Relaxed structures: WAl4

In WAl4, every Al atom was replaced by Ni or Ru. Each began in the structure of WAl4, and the atoms and the lattice relaxed within its symmetry.

WAl4 (I4/m), relaxed in OFR2 (VASP):
{"group": "I4/m", "cell": {"a": 6.501, "c": 3.548}, "sites": [["Al", "8h", 0.1085, 0.7025, 0.5], ["W", "2a", 0, 0, 0]]}

WAl4 (I4/m), relaxed in HSE12s (our DFT code):
{"group": "I4/m", "cell": {"a": 6.537, "c": 3.536}, "sites": [["Al", "8h", 0.1094, 0.7045, 0.5], ["W", "2a", 0, 0, 0]]}

WNi4 (I4/m), relaxed in r2SCAN (our DFT code):
{"group": "I4/m", "cell": {"a": 5.684, "c": 3.515}, "sites": [["Ni", "8h", 0.0994, 0.6989, 0.5], ["W", "2a", 0, 0, 0]]}

WNi4 (I4/m), relaxed in LDA (VASP):
{"group": "I4/m", "cell": {"a": 5.617, "c": 3.478}, "sites": [["Ni", "8h", 0.0994, 0.6985, 0.5], ["W", "2a", 0, 0, 0]]}

WNi4 (I4/m), relaxed in OFR2 (VASP):
{"group": "I4/m", "cell": {"a": 5.667, "c": 3.512}, "sites": [["Ni", "8h", 0.0993, 0.6986, 0.5], ["W", "2a", 0, 0, 0]]}

WNi4 (I4/m), relaxed in HSE06 (our DFT code):
{"group": "I4/m", "cell": {"a": 5.683, "c": 3.498}, "sites": [["Ni", "8h", 0.0994, 0.7006, 0.5], ["W", "2a", 0, 0, 0]]}

WNi4 (I4/m), relaxed in HSE12s (our DFT code):
{"group": "I4/m", "cell": {"a": 5.663, "c": 3.485}, "sites": [["Ni", "8h", 0.0991, 0.701, 0.5], ["W", "2a", 0, 0, 0]]}

WRu4 (I4/m), relaxed in PBEsol (our DFT code):
{"group": "I4/m", "cell": {"a": 6.036, "c": 3.801}, "sites": [["Ru", "8h", 0.0991, 0.6947, 0.5], ["W", "2a", 0, 0, 0]]}

WRu4 (I4/m), relaxed in LDA (VASP):
{"group": "I4/m", "cell": {"a": 5.999, "c": 3.777}, "sites": [["Ru", "8h", 0.0991, 0.6948, 0.5], ["W", "2a", 0, 0, 0]]}

WRu4 (I4/m), relaxed in OFR2 (VASP):
{"group": "I4/m", "cell": {"a": 6.047, "c": 3.808}, "sites": [["Ru", "8h", 0.0992, 0.6944, 0.5], ["W", "2a", 0, 0, 0]]}

WRu4 (I4/m), relaxed in HSE06 (our DFT code):
{"group": "I4/m", "cell": {"a": 6.027, "c": 3.799}, "sites": [["Ru", "8h", 0.0988, 0.6922, 0.5], ["W", "2a", 0, 0, 0]]}

WRu4 (I4/m), relaxed in HSE12s (our DFT code):
{"group": "I4/m", "cell": {"a": 6.001, "c": 3.795}, "sites": [["Ru", "8h", 0.0984, 0.6923, 0.5], ["W", "2a", 0, 0, 0]]}

WRu4 (I4/m), held on the lattice of WAl4, relaxed in r2SCAN (our DFT code):
{"group": "I4/m", "cell": {"a": 6.524, "c": 3.548}, "sites": [["Ru", "8h", 0.0937, 0.7101, 0.5], ["W", "2a", 0, 0, 0]]}

WRu4 (I4/m), held on the lattice of WAl4, relaxed in PBEsol (our DFT code):
{"group": "I4/m", "cell": {"a": 6.521, "c": 3.553}, "sites": [["Ru", "8h", 0.0947, 0.7053, 0.5], ["W", "2a", 0, 0, 0]]}

WRu4 (I4/m), held on the lattice of WAl4, relaxed in LDA (VASP):
{"group": "I4/m", "cell": {"a": 6.486, "c": 3.527}, "sites": [["Ru", "8h", 0.0943, 0.7059, 0.5], ["W", "2a", 0, 0, 0]]}

WRu4 (I4/m), held on the lattice of WAl4, relaxed in OFR2 (VASP):
{"group": "I4/m", "cell": {"a": 6.501, "c": 3.548}, "sites": [["Ru", "8h", 0.0947, 0.7045, 0.5], ["W", "2a", 0, 0, 0]]}

WRu4 (I4/m), held on the lattice of WAl4, relaxed in HSE06 (our DFT code):
{"group": "I4/m", "cell": {"a": 6.546, "c": 3.54}, "sites": [["Ru", "8h", 0.0927, 0.7186, 0.5], ["W", "2a", 0, 0, 0]]}

WRu4 (I4/m), held on the lattice of WAl4, relaxed in HSE12s (our DFT code):
{"group": "I4/m", "cell": {"a": 6.537, "c": 3.536}, "sites": [["Ru", "8h", 0.0925, 0.7199, 0.5], ["W", "2a", 0, 0, 0]]}
